MgCd2SSe2 (Immm)

The starting structure is that of CdSe (Fm-3m), with 1/3 of the Cd replaced by Mg and 1/3 of the Se replaced by S in one ordered arrangement.

We optimised the atoms and lattice with plane-wave r2SCAN in our DFT code, keeping the symmetry. We then ran the hybrid DD-RSH-CAM+SOC (our DFT code) on the result. For comparison we relaxed it with the hybrid HSE06 (our DFT code) and PBEsol (Quantum ESPRESSO).

Computing times, on virtual CPUs of a shared AMD EPYC server
Method | k-points | One run
r2SCAN (our DFT code) | 10×10×10 | 1.7 min on 1 CPU
r2SCAN (GPAW) | 10×10×10 | not given
PBEsol (Quantum ESPRESSO) | 10×10×10 | not given
LAK (VASP) | 10×10×10 | not given
mTASK (VASP) | 10×10×10 | not given
DD-RSH-CAM+SOC (our DFT code) | 6×6×6 | 2.4 min on 12 CPUs
HSE06 (our DFT code) | 10×10×10 | 52 s on 16 CPUs
One run is the wall time to compute the 6-atom cell from scratch, at fixed geometry with those k-points, plus any analysis of its bands, orbitals and charges, which differs between methods. One run of DD-RSH-CAM+SOC (our DFT code) leaves out the run for its permittivity.

The formation energy's elemental references include the S8 molecule. DD-RSH-CAM is a range-separated dielectric-dependent hybrid on PBE, with full exact exchange at short range and a share 1/ε∞ at long range. Its range is here the published mean, and isn't fitted. By the cell's electronic permittivity in r2SCAN, 1/ε∞ is 13.1%.

data_MgCd2SSe2
_symmetry_space_group_name_H-M 'Immm'
_symmetry_Int_Tables_number 71
_cell_length_a 3.922
_cell_length_b 5.537
_cell_length_c 11.798
_cell_angle_alpha 90
_cell_angle_beta 90
_cell_angle_gamma 90
loop_
_atom_site_label
_atom_site_fract_x
_atom_site_fract_y
_atom_site_fract_z
Mg1 0 0 0.5
S1 0.5 0 0
Se1 0 0.5 0.1616
Cd1 0 0 0.16

Mg has 2 S at 2.77 and 4 Se at 2.74 Å; Cd has 2 S at 2.72 and 4 Se at 2.77 to 2.88 Å.

At 0 K, the machine-learned potential PET-MAD-S 1.6 finds no imaginary vibration in a supercell of 48 atoms.

Method | Band gap (eV) | Formation energy (eV/atom) | Volume per atom (Å³) | Harmonic-mean hole mass (m_e)
r2SCAN | 0.74 | −0.947 | 21.35 | 0.50
HSE06 | 1.09 | −0.882 | 21.32 | 0.45
PBEsol | 0.13 | −0.748 | 20.89 | n/a
DD-RSH-CAM+SOC | 1.37 | n/a | n/a | n/a

In r2SCAN the gap is indirect; the valence edge is mainly Se p and S p; the conduction edge is mainly Cd s.